Computed properties of SnSiC2 (P-3m1)

This crystal was derived from GeSiC2 (C2/m; itself made from C by substitution) by replacing Ge by Sn.

Method
Structure relaxed by rev-vdW-DF2 in the program VASP. Also run on that structure: the hybrid HSE06@PBE (GPAW) and r2SCAN (GPAW).

Computing times, on virtual CPUs of a shared server
Method | k-points | One run
rev-vdW-DF2 (VASP) | 13×13×3 | not given
r2SCAN (GPAW) | 13×13×3 | 3 min on 2 CPUs
HSE06@PBE (GPAW) | 7×7×2 | 4.3 min on 2 CPUs
One run is the wall time to compute the 8-atom cell from scratch, at fixed geometry with those k-points, plus any analysis of its bands, orbitals and charges, which differs between methods.

A machine-learned potential finds that this structure, once disturbed, distorts and gains at least 326 meV per atom. The HSE06@PBE k-mesh misses a band edge, which was reached by a step of 0.26 eV along the rev-vdW-DF2 bands. The formation energy's elemental references include diamond-cubic C.

Structure
The crystal is trigonal, P-3m1 (No. 164), with a = 3.494 Å, c = 10.379 Å. Its sites are C 2d (2/3, 1/3, 0.4025), 2d (1/3, 2/3, 0.1462); Si 2d (1/3, 2/3, 0.4043); Sn 2d (2/3, 1/3, 0.1400). Si has 4 C at 2.00 to 2.02 Å; Sn has 3 C at 2.02 Å.

Properties
Property | Method and value
Band gap (eV) | rev-vdW-DF2 gives 0.69, HSE06@PBE gives 1.41, r2SCAN gives 0.98
Formation energy (eV/atom) | rev-vdW-DF2 gives 0.836
Volume per atom (Å³) | rev-vdW-DF2 gives 13.72
Harmonic-mean electron mass (m_e) | rev-vdW-DF2 gives 0.272

In rev-vdW-DF2 the gap is indirect; the valence edge is mainly C p.

Stability
In rev-vdW-DF2 it is unstable against its elements.